Relaxed structures: BiSbS3

In BiSbS3, a fraction x of the Bi atoms was replaced by Sc. Every composition used one cell of 10 atoms with 2 of these sites, and the atoms and the lattice relaxed.

BiSbS3 (C2/m), relaxed in rev-vdW-DF2 (VASP):
{"group": "C2/m", "cell": {"a": 14.384, "b": 3.867, "c": 8.98, "beta": 93.79}, "sites": [["Bi", "4i", 0.2289, 0, 0.2033], ["S", "4i", 0.0588, 0.5, 0.3493], ["S", "4i", 0.1439, 0.5, 0.9932], ["S", "4i", 0.1655, 0, 0.6387], ["Sb", "4i", 0.0256, 0, 0.7946]]}

BiSbS3 (C2/m), relaxed in LDA (CP2K):
{"group": "C2/m", "cell": {"a": 14.241, "b": 3.831, "c": 8.535, "beta": 94.21}, "sites": [["Bi", "4i", 0.2283, 0, 0.212], ["S", "4i", 0.0598, 0.5, 0.3583], ["S", "4i", 0.1439, 0.5, 0.9923], ["S", "4i", 0.1651, 0, 0.6243], ["Sb", "4i", 0.0263, 0, 0.7922]]}

ScBiSb2S6 (Cm), relaxed in LDA (CP2K):
{"group": "Cm", "cell": {"a": 13.654, "b": 3.688, "c": 8.638, "beta": 93.0}, "sites": [["Bi", "2a", 0.2222, 0, 0.2078], ["S", "2a", 0.0557, 0.5, 0.3679], ["S", "2a", 0.1453, 0.5, 0.9676], ["S", "2a", 0.1838, 0, 0.6414], ["S", "2a", 0.3275, 0.5, 0.3691], ["S", "2a", 0.3488, 0, 0.9911], ["S", "2a", 0.4156, 0, 0.6589], ["Sb", "2a", 0.038, 0, 0.8051], ["Sb", "2a", 0.4742, 0.5, 0.2074], ["Sc", "2a", 0.289, 0.5, 0.7837]]}

ScSbS3 (C2/m), relaxed in rev-vdW-DF2 (VASP):
{"group": "C2/m", "cell": {"a": 13.316, "b": 3.601, "c": 8.99, "beta": 91.9}, "sites": [["S", "4i", 0.0729, 0.5, 0.3439], ["S", "4i", 0.1498, 0.5, 0.9923], ["S", "4i", 0.1859, 0, 0.6595], ["Sb", "4i", 0.0342, 0, 0.8104], ["Sc", "4i", 0.207, 0, 0.1986]]}

ScSbS3 (C2/m), relaxed in LDA (CP2K):
{"group": "C2/m", "cell": {"a": 13.055, "b": 3.555, "c": 8.687, "beta": 91.75}, "sites": [["S", "4i", 0.073, 0.5, 0.3481], ["S", "4i", 0.154, 0.5, 0.9886], ["S", "4i", 0.1887, 0, 0.6535], ["Sb", "4i", 0.0377, 0, 0.8134], ["Sc", "4i", 0.2004, 0, 0.2077]]}
